Relaxed structures: HfTi3NbN5

In HfTi3NbN5, every Hf atom was replaced by Zr or Mo. Each began in the structure of HfTi3NbN5, and the atoms and the lattice relaxed within its symmetry.

HfTi3NbN5 (I4mm), relaxed in PBEsol (VASP):
{"group": "I4mm", "cell": {"a": 3.052, "c": 21.579}, "sites": [["Hf", "2a", 0, 0, 0.4006], ["N", "2a", 0, 0, 0.0996], ["N", "2a", 0, 0, 0.3002], ["N", "2a", 0, 0, 0.5023], ["N", "2a", 0, 0, 0.6979], ["N", "2a", 0, 0, 0.9003], ["Nb", "2a", 0, 0, 0.2003], ["Ti", "2a", 0, 0, 0.0048], ["Ti", "2a", 0, 0, 0.5984], ["Ti", "2a", 0, 0, 0.7957]]}

HfTi3NbN5 (I4mm), relaxed in LAK (VASP):
{"group": "I4mm", "cell": {"a": 3.095, "c": 21.985}, "sites": [["Hf", "2a", 0, 0, 0.4007], ["N", "2a", 0, 0, 0.0999], ["N", "2a", 0, 0, 0.3016], ["N", "2a", 0, 0, 0.5015], ["N", "2a", 0, 0, 0.6968], ["N", "2a", 0, 0, 0.9005], ["Nb", "2a", 0, 0, 0.2016], ["Ti", "2a", 0, 0, 0.005], ["Ti", "2a", 0, 0, 0.5976], ["Ti", "2a", 0, 0, 0.7947]]}

ZrTi3NbN5 (I4mm), relaxed in r2SCAN (VASP):
{"group": "I4mm", "cell": {"a": 3.086, "c": 21.81}, "sites": [["N", "2a", 0, 0, 0.0996], ["N", "2a", 0, 0, 0.2992], ["N", "2a", 0, 0, 0.5034], ["N", "2a", 0, 0, 0.6977], ["N", "2a", 0, 0, 0.9004], ["Nb", "2a", 0, 0, 0.2002], ["Ti", "2a", 0, 0, 0.0051], ["Ti", "2a", 0, 0, 0.5986], ["Ti", "2a", 0, 0, 0.7952], ["Zr", "2a", 0, 0, 0.4006]]}

ZrTi3NbN5 (I4mm), relaxed in PBEsol (VASP):
{"group": "I4mm", "cell": {"a": 3.064, "c": 21.618}, "sites": [["N", "2a", 0, 0, 0.0993], ["N", "2a", 0, 0, 0.2988], ["N", "2a", 0, 0, 0.5036], ["N", "2a", 0, 0, 0.6982], ["N", "2a", 0, 0, 0.9003], ["Nb", "2a", 0, 0, 0.1997], ["Ti", "2a", 0, 0, 0.0047], ["Ti", "2a", 0, 0, 0.5989], ["Ti", "2a", 0, 0, 0.7959], ["Zr", "2a", 0, 0, 0.4007]]}

ZrTi3NbN5 (I4mm), relaxed in LAK (VASP):
{"group": "I4mm", "cell": {"a": 3.112, "c": 22.007}, "sites": [["N", "2a", 0, 0, 0.0994], ["N", "2a", 0, 0, 0.2994], ["N", "2a", 0, 0, 0.5033], ["N", "2a", 0, 0, 0.6976], ["N", "2a", 0, 0, 0.9004], ["Nb", "2a", 0, 0, 0.2004], ["Ti", "2a", 0, 0, 0.0049], ["Ti", "2a", 0, 0, 0.5988], ["Ti", "2a", 0, 0, 0.7951], ["Zr", "2a", 0, 0, 0.4007]]}

MoTi3NbN5 (I4mm), unstable to distortion according to a learned potential, relaxed in PBEsol (VASP):
{"group": "I4mm", "cell": {"a": 3.014, "c": 21.339}, "sites": [["Mo", "2a", 0, 0, 0.3984], ["N", "2a", 0, 0, 0.0963], ["N", "2a", 0, 0, 0.2982], ["N", "2a", 0, 0, 0.5003], ["N", "2a", 0, 0, 0.7017], ["N", "2a", 0, 0, 0.9026], ["Nb", "2a", 0, 0, 0.1964], ["Ti", "2a", 0, 0, 0.001], ["Ti", "2a", 0, 0, 0.5998], ["Ti", "2a", 0, 0, 0.8053]]}

MoTi3NbN5 (I4mm), unstable to distortion according to a learned potential, relaxed in LAK (VASP):
{"group": "I4mm", "cell": {"a": 3.056, "c": 21.848}, "sites": [["Mo", "2a", 0, 0, 0.3969], ["N", "2a", 0, 0, 0.0953], ["N", "2a", 0, 0, 0.297], ["N", "2a", 0, 0, 0.5008], ["N", "2a", 0, 0, 0.7024], ["N", "2a", 0, 0, 0.9042], ["Nb", "2a", 0, 0, 0.1949], ["Ti", "2a", 0, 0, 0.0007], ["Ti", "2a", 0, 0, 0.6007], ["Ti", "2a", 0, 0, 0.8072]]}

MoTi3NbN5 (I4mm), held on the lattice of HfTi3NbN5, relaxed in r2SCAN (VASP):
{"group": "I4mm", "cell": {"a": 3.071, "c": 21.768}, "sites": [["Mo", "2a", 0, 0, 0.3976], ["N", "2a", 0, 0, 0.0961], ["N", "2a", 0, 0, 0.2976], ["N", "2a", 0, 0, 0.5004], ["N", "2a", 0, 0, 0.7014], ["N", "2a", 0, 0, 0.9033], ["Nb", "2a", 0, 0, 0.1957], ["Ti", "2a", 0, 0, 0.0012], ["Ti", "2a", 0, 0, 0.5999], ["Ti", "2a", 0, 0, 0.8067]]}

MoTi3NbN5 (I4mm), held on the lattice of HfTi3NbN5, relaxed in PBEsol (VASP):
{"group": "I4mm", "cell": {"a": 3.051, "c": 21.58}, "sites": [["Mo", "2a", 0, 0, 0.3985], ["N", "2a", 0, 0, 0.0964], ["N", "2a", 0, 0, 0.2983], ["N", "2a", 0, 0, 0.5002], ["N", "2a", 0, 0, 0.7013], ["N", "2a", 0, 0, 0.9025], ["Nb", "2a", 0, 0, 0.1963], ["Ti", "2a", 0, 0, 0.001], ["Ti", "2a", 0, 0, 0.5997], ["Ti", "2a", 0, 0, 0.8058]]}

MoTi3NbN5 (I4mm), held on the lattice of HfTi3NbN5, relaxed in LAK (VASP):
{"group": "I4mm", "cell": {"a": 3.094, "c": 21.987}, "sites": [["Mo", "2a", 0, 0, 0.3968], ["N", "2a", 0, 0, 0.0956], ["N", "2a", 0, 0, 0.2971], ["N", "2a", 0, 0, 0.5008], ["N", "2a", 0, 0, 0.7019], ["N", "2a", 0, 0, 0.9041], ["Nb", "2a", 0, 0, 0.1952], ["Ti", "2a", 0, 0, 0.0006], ["Ti", "2a", 0, 0, 0.6005], ["Ti", "2a", 0, 0, 0.8074]]}
